Relaxed structures: HfSn3S4Se4

In a sheet of HfSn3S4Se4, every Hf atom was replaced by Ti, Zr or Nb. Each began in the structure of HfSn3S4Se4, and the atoms and the in-plane lattice relaxed within its symmetry.

A sheet of HfSn3S4Se4, relaxed in PBE (VASP):
12
Lattice="13.1047 0 0 0 3.761 0 0 0 16.2412" pbc="T T F"
Se 8.728 0 6.458
S 2.209 0 6.685
S 5.472 1.881 6.664
S 12.083 1.881 6.671
Sn 0.019 0 8.138
Hf 6.484 0 8.078
Sn 3.289 1.881 8.139
Sn 9.822 1.881 8.064
S 4.402 0 9.558
Se 10.883 0 9.709
Se 7.564 1.881 9.678
Se 1.12 1.881 9.775

A sheet of TiSn3S4Se4, relaxed in PBE (VASP):
12
Lattice="12.9904 0 0 0 3.7069 0 0 0 16.3109" pbc="T T F"
Se 8.569 0 6.527
S 2.198 0 6.711
S 5.501 1.853 6.738
S 11.957 1.853 6.719
Ti 6.418 0 8.072
Sn 9.701 1.853 8.13
Sn 0.019 0 8.191
Sn 3.295 1.853 8.166
S 4.459 0 9.551
Se 7.418 1.853 9.641
Se 10.775 0 9.781
Se 1.137 1.853 9.829

A sheet of ZrSn3S4Se4, relaxed in PBE (VASP):
12
Lattice="13.137 0 0 0 3.7669 0 0 0 16.3472" pbc="T T F"
Se 8.837 0 6.471
S 5.419 1.883 6.636
S 2.19 0 6.8
S 12.129 1.883 6.789
Zr 6.52 0 7.972
Sn 9.849 1.883 8.142
Sn 0.014 0 8.265
Sn 3.279 1.883 8.251
S 4.454 0 9.589
Se 7.555 1.883 9.656
Se 10.886 0 9.802
Se 1.122 1.883 9.901

A sheet of NbSn3S4Se4, relaxed in PBE (VASP):
12
Lattice="13.2378 0 0 0 3.71 0 0 0 16.3346" pbc="T T F"
S 2.175 0 6.514
S 12.137 1.855 6.596
Se 8.546 0 6.7
S 5.698 1.855 6.957
Sn 3.298 1.855 7.936
Sn 0.014 0 8.036
Sn 9.962 1.855 8.109
Nb 6.537 0 8.521
S 4.444 0 9.544
Se 1.155 1.855 9.64
Se 11.103 0 9.728
Se 7.738 1.855 9.918
